Relaxed structures: CsAgF3

In CsAgF3, a fraction x of the Cs atoms was replaced by K. Every composition used one cell of 20 atoms with 4 of these sites, and the atoms and the lattice relaxed.

CsAgF3 (I4/mcm), relaxed in PBEsol (Quantum ESPRESSO):
{"group": "I4/mcm", "cell": {"a": 6.295, "c": 8.695}, "sites": [["Ag", "4d", 0, 0.5, 0], ["Cs", "4a", 0, 0, 0.25], ["F", "4b", 0, 0.5, 0.25], ["F", "8h", 0.2356, 0.2644, 0]]}

CsKAg2F6 (I422), relaxed in PBEsol (Quantum ESPRESSO):
{"group": "I422", "cell": {"a": 6.194, "c": 8.665}, "sites": [["Ag", "4d", 0, 0.5, 0.25], ["Cs", "2b", 0, 0, 0.5], ["F", "4c", 0, 0.5, 0], ["F", "8j", 0.2417, 0.2583, 0.75], ["K", "2a", 0, 0, 0]]}

CsK3Ag4F12 (P422), relaxed in LDA (SIESTA):
{"group": "P422", "cell": {"a": 6.037, "c": 8.489}, "sites": [["Ag", "4i", 0, 0.5, 0.2516], ["Cs", "1c", 0.5, 0.5, 0], ["F", "2e", 0, 0.5, 0], ["F", "2f", 0, 0.5, 0.5], ["F", "8p", 0.2441, 0.2447, 0.743], ["K", "1a", 0, 0, 0], ["K", "1b", 0, 0, 0.5], ["K", "1d", 0.5, 0.5, 0.5]]}

KAgF3 (I4/mcm), relaxed in PBEsol (Quantum ESPRESSO):
{"group": "I4/mcm", "cell": {"a": 6.112, "c": 8.594}, "sites": [["Ag", "4d", 0, 0.5, 0], ["F", "4b", 0, 0.5, 0.25], ["F", "8h", 0.2493, 0.2507, 0], ["K", "4a", 0, 0, 0.25]]}

KAgF3 (I4/mcm), relaxed in LDA (SIESTA):
{"group": "I4/mcm", "cell": {"a": 6.005, "c": 8.462}, "sites": [["Ag", "4d", 0, 0.5, 0], ["F", "4b", 0, 0.5, 0.25], ["F", "8h", 0.2499, 0.2501, 0], ["K", "4a", 0, 0, 0.25]]}
